Relaxed structures: As2STe2

Films of As2STe2 with (010) faces were cut to different thicknesses. Each has the bulk's composition, and bare surfaces. Indices refer to the conventional cell of the ordered crystal (Cm). The in-plane lattice was held at the bulk's, and all atoms relaxed.

As2STe2 (Cm), relaxed in PBEsol (VASP):
{"group": "Cm", "cell": {"a": 13.65, "b": 3.871, "c": 9.738, "beta": 95.01}, "sites": [["As", "2a", 0.0167, 0, 0.7808], ["As", "2a", 0.2331, 0, 0.1742], ["As", "2a", 0.2799, 0.5, 0.8489], ["As", "2a", 0.475, 0.5, 0.2073], ["S", "2a", 0.057, 0.5, 0.3131], ["S", "2a", 0.3578, 0, 0.034], ["Te", "2a", 0.1275, 0.5, 0.9981], ["Te", "2a", 0.194, 0, 0.6722], ["Te", "2a", 0.3226, 0.5, 0.3595], ["Te", "2a", 0.4364, 0, 0.6119]]}

The (010) surface of As2STe2 (Cm), 3.9 Å film, relaxed in PBEsol (VASP):
20
Lattice="9.7318 0.0221 0 -1.2175 13.6031 0 0 0 14.9561" pbc="T T F"
S 9.336 1.868 5.947
Te -0.862 11.194 6.047
Te 2.728 4.111 6.11
Te 3.294 0.52 6.296
As 7.685 4.754 6.98
S 5.697 13.086 7.045
As 1.077 5.869 7.215
As 7.453 8.115 7.196
As 1.448 2.19 7.266
Te 5.931 2.816 7.321
Te 5.323 9.618 7.636
As 0.84 8.992 7.69
As 0.468 12.67 7.741
As 8.062 1.313 7.76
S 6.306 6.285 7.911
As 7.077 11.555 7.976
Te 2.685 7.321 8.66
Te 2.119 10.913 8.846
Te -0.253 4.392 8.909
S 8.727 8.67 9.01

The (010) surface of As2STe2 (Cm), 5.9 Å film, relaxed in PBEsol (VASP):
30
Lattice="9.7318 0.0221 0 -1.2175 13.6031 0 0 0 16.9123" pbc="T T F"
Te -0.934 12.105 6.382
Te 3.968 0.706 6.5
As 8 3.461 6.495
S 9.409 1.722 6.626
As 1.563 5.769 6.632
As 0.363 9.855 6.614
S 4.719 12.862 6.698
As 7.144 7.898 6.769
Te 3.231 3.849 6.991
Te 5.264 9.61 6.995
As 7.175 0.037 8.456
As 0.993 2.237 8.456
Te 6.303 3.014 8.456
Te -0.349 4.94 8.456
S 6.437 6.571 8.456
Te 2.553 7.361 8.456
S 8.757 8.949 8.456
Te 2.085 10.695 8.456
As 7.26 11.441 8.456
As 1.046 13.46 8.456
Te 3.231 3.849 9.922
Te 5.264 9.61 9.918
As 7.144 7.898 10.143
S 4.719 12.862 10.215
S 9.409 1.722 10.286
As 1.563 5.769 10.28
As 0.363 9.855 10.298
Te 3.968 0.706 10.412
As 8 3.461 10.417
Te -0.934 12.105 10.531
